Crystal record: HfSnPtSe6 (P3m1)

This crystal was built from HfTiPtSe6 (P3m1; itself made from HfSe2 by substitution) by replacing Ti by Sn.

Method
Structure relaxed by PBE+D3(BJ) in the program VASP.

Computing times, on virtual CPUs of a shared server
Method | k-points | One run
PBE+D3(BJ) (VASP) | 11×11×2 | 2.5 min on 2 CPUs
r2SCAN (VASP) | 11×11×2 | 9.3 min on 2 CPUs
HSE06 (VASP) | 6×6×1 | 5.3 min on 16 CPUs
One run is the wall time to compute the 9-atom cell from scratch, at fixed geometry with those k-points, plus any analysis of its bands, orbitals and charges, which differs between methods.

Structure
The crystal is trigonal, P3m1 (No. 156), with a = 3.765 Å, c = 17.105 Å. Its sites are Sn 1a (0, 0, 0.0115); Se 1c (2/3, 1/3, 0.7480), 1b (1/3, 2/3, 0.9171), 1c (2/3, 1/3, 0.4066), 1b (1/3, 2/3, 0.5649), 1c (2/3, 1/3, 0.1067), 1b (1/3, 2/3, 0.2567); Hf 1a (0, 0, 0.6567); Pt 1a (0, 0, 0.3317). Hf has 6 Se at 2.68 Å; Sn has 6 Se at 2.71 to 2.72 Å; Pt has 6 Se at 2.52 Å.

Properties
Property | PBE+D3(BJ)
Formation energy (eV/atom) | −0.684
Volume per atom (Å³) | 23.33

It has no band gap in PBE+D3(BJ).